Relaxed structures: PtPdSi2

Biaxial strain was applied to PtPdSi2 in the (010) plane. Positive strain is tensile. Indices refer to the conventional cell of the ordered crystal (Pmc21). The atoms and the rest of the lattice relaxed, so that the only stress is the imposed one.

PtPdSi2 (Pmc21), +1.2% biaxial strain in the (010) plane, relaxed in PBE (VASP):
{"group": "Pmc2_1", "cell": {"a": 3.6, "b": 6.014, "c": 5.692}, "sites": [["Pd", "2b", 0.5, 0.4466, 0.5014], ["Pt", "2a", 0, 0.0608, 0.499], ["Si", "2a", 0, 0.3289, 0.1789], ["Si", "2b", 0.5, 0.1678, 0.8207]]}

PtPdSi2 (Pmc21), +2.4% biaxial strain in the (010) plane, relaxed in PBE (VASP):
{"group": "Pmc2_1", "cell": {"a": 3.642, "b": 5.945, "c": 5.759}, "sites": [["Pd", "2b", 0.5, 0.4474, 0.503], ["Pt", "2a", 0, 0.0607, 0.4975], ["Si", "2a", 0, 0.3308, 0.1795], ["Si", "2b", 0.5, 0.1652, 0.8201]]}

PtPdSi2 (Pmc21), +3.6% biaxial strain in the (010) plane, relaxed in PBE (VASP):
{"group": "Pmc2_1", "cell": {"a": 3.685, "b": 5.878, "c": 5.827}, "sites": [["Pd", "2b", 0.5, 0.4479, 0.505], ["Pt", "2a", 0, 0.0606, 0.4955], ["Si", "2a", 0, 0.3326, 0.1797], ["Si", "2b", 0.5, 0.1628, 0.8198]]}

PtPdSi2 (Pmc21), +3.6% biaxial strain in the (010) plane, other dimensions held, relaxed in PBE (VASP):
{"group": "Pmc2_1", "cell": {"a": 3.685, "b": 6.085, "c": 5.827}, "sites": [["Pd", "2b", 0.5, 0.4494, 0.5083], ["Pt", "2a", 0, 0.058, 0.4921], ["Si", "2a", 0, 0.3287, 0.1817], ["Si", "2b", 0.5, 0.1656, 0.8179]]}
